Relaxed structures: YInSe2

In YInSe2, every Y atom was replaced by La or Lu. Each began in the structure of YInSe2, and the atoms and the lattice relaxed within its symmetry.

YInSe2 (R3m), relaxed in rVV10 (our DFT code):
{"group": "R3m", "cell": {"a": 4.146, "c": 23.646}, "sites": [["In", "3a", 0, 0, 0.8312], ["Se", "3a", 0, 0, 0.4026], ["Se", "3a", 0, 0, 0.5979], ["Y", "3a", 0, 0, 0.0001]]}

YInSe2 (R3m), relaxed in r2SCAN+rVV10+SOC (our DFT code):
{"group": "R3m", "cell": {"a": 4.089, "c": 23.395}, "sites": [["In", "3a", 0, 0, 0.1694], ["Se", "3a", 0, 0, 0.402], ["Se", "3a", 0, 0, 0.5967], ["Y", "3a", 0, 0, 0]]}

LaInSe2 (R3m), relaxed in rVV10 (our DFT code):
{"group": "R3m", "cell": {"a": 4.407, "c": 23.297}, "sites": [["In", "3a", 0, 0, 0.1709], ["La", "3a", 0, 0, 0.0006], ["Se", "3a", 0, 0, 0.4035], ["Se", "3a", 0, 0, 0.5932]]}

LaInSe2 (R3m), relaxed in r2SCAN+rVV10+SOC (our DFT code):
{"group": "R3m", "cell": {"a": 4.364, "c": 22.955}, "sites": [["In", "3a", 0, 0, 0.828], ["La", "3a", 0, 0, 0.9989], ["Se", "3a", 0, 0, 0.4078], ["Se", "3a", 0, 0, 0.5971]]}

LuInSe2 (R3m), relaxed in HSE06 (our DFT code):
{"group": "R3m", "cell": {"a": 4.051, "c": 23.577}, "sites": [["In", "3a", 0, 0, 0.1689], ["Lu", "3a", 0, 0, 0], ["Se", "3a", 0, 0, 0.4002], ["Se", "3a", 0, 0, 0.5991]]}

LuInSe2 (R3m), relaxed in rVV10 (our DFT code):
{"group": "R3m", "cell": {"a": 4.07, "c": 23.659}, "sites": [["In", "3a", 0, 0, 0.8318], ["Lu", "3a", 0, 0, 0.0001], ["Se", "3a", 0, 0, 0.401], ["Se", "3a", 0, 0, 0.5989]]}

LuInSe2 (R3m), relaxed in r2SCAN+rVV10+SOC (our DFT code):
{"group": "R3m", "cell": {"a": 3.994, "c": 23.4}, "sites": [["In", "3a", 0, 0, 0.8315], ["Lu", "3a", 0, 0, 0], ["Se", "3a", 0, 0, 0.4013], ["Se", "3a", 0, 0, 0.599]]}

LaInSe2 (R3m), held on the lattice of YInSe2, relaxed in HSE06 (our DFT code):
{"group": "R3m", "cell": {"a": 4.121, "c": 23.575}, "sites": [["In", "3a", 0, 0, 0.8307], ["La", "3a", 0, 0, 0.9997], ["Se", "3a", 0, 0, 0.4085], ["Se", "3a", 0, 0, 0.5929]]}

LaInSe2 (R3m), held on the lattice of YInSe2, relaxed in PBEsol (VASP):
{"group": "R3m", "cell": {"a": 4.045, "c": 23.172}, "sites": [["In", "3a", 0, 0, 0.1685], ["La", "3a", 0, 0, 0.0005], ["Se", "3a", 0, 0, 0.4095], ["Se", "3a", 0, 0, 0.5898]]}

LaInSe2 (R3m), held on the lattice of YInSe2, relaxed in r2SCAN (our DFT code):
{"group": "R3m", "cell": {"a": 4.121, "c": 23.524}, "sites": [["In", "3a", 0, 0, 0.8307], ["La", "3a", 0, 0, 0.9995], ["Se", "3a", 0, 0, 0.4091], ["Se", "3a", 0, 0, 0.5925]]}

LaInSe2 (R3m), held on the lattice of YInSe2, relaxed in rVV10 (our DFT code):
{"group": "R3m", "cell": {"a": 4.146, "c": 23.646}, "sites": [["In", "3a", 0, 0, 0.8312], ["La", "3a", 0, 0, 0.9997], ["Se", "3a", 0, 0, 0.409], ["Se", "3a", 0, 0, 0.5919]]}

LaInSe2 (R3m), held on the lattice of YInSe2, relaxed in r2SCAN+rVV10+SOC (our DFT code):
{"group": "R3m", "cell": {"a": 4.089, "c": 23.394}, "sites": [["In", "3a", 0, 0, 0.169], ["La", "3a", 0, 0, 0.0005], ["Se", "3a", 0, 0, 0.4085], ["Se", "3a", 0, 0, 0.5902]]}
